PtAuMg6 (P-6m2)

This crystal was derived from AuHg3 (P63/mmc) by replacing Hg by Mg, then replacing 50% of the Au by Pt in an ordered pattern.

PBE: plane-wave DFT (VASP), gave the structure
PET-MAD-S 1.6: machine-learned potential, relaxed for itself
r2SCAN: meta-GGA DFT (VASP), relaxed for itself
WC: plane-wave DFT with the Wu-Cohen GGA (GPAW), relaxed for itself

Computing times, on virtual CPUs of a shared server
Method | k-points | One run
PBE (VASP) | 7×7×8 | not given
WC (GPAW) | 7×7×8 | 3 min on 8 CPUs
r2SCAN (VASP) | 7×7×8 | not given
PET-MAD-S 1.6 | n/a | under 1 s on 1 CPU
One run is the wall time to compute the 8-atom cell from scratch, at fixed geometry with those k-points, plus any analysis of its bands, orbitals and charges, which differs between methods.

A machine-learned potential finds that this structure, once disturbed, distorts and gains at least 8 meV per atom. The density of states is a broadened average over interpolated bands, and can be 20% or more from the value at the Fermi level itself. PBE: This metal's shear constants change too much with the k-mesh or smearing to give.

Property | Method and value
Volume per atom (Å³) | PBE gives 18.68, PET-MAD-S 1.6 gives 18.28, r2SCAN gives 18.19, WC gives 18.22
Bulk modulus (GPa) | PBE gives 66, PET-MAD-S 1.6 gives 66
Density of states within 0.4 eV of E_F (states/eV per atom) | PBE gives 0.37, r2SCAN gives 0.34, WC gives 0.36

It has no band gap in PBE. The force field EAM disagrees on the volume per atom, giving 20.30 Å³.

At 0 K, PBE finds it unstable, with imaginary vibration at the zone centre (down to 48i cm⁻¹).

The crystal is hexagonal (P-6m2). Its primitive cell in extended XYZ format, in Å:
8
Lattice="6 0 0 -3 5.1961 0 0 0 4.7923" pbc="T T T"
Pt 3 1.732 1.198
Au 0 3.464 3.594
Mg 1.574 0.909 3.594
Mg 4.426 0.909 3.594
Mg 3 3.379 3.594
Mg 1.457 4.305 1.198
Mg -1.457 4.305 1.198
Mg 0 1.782 1.198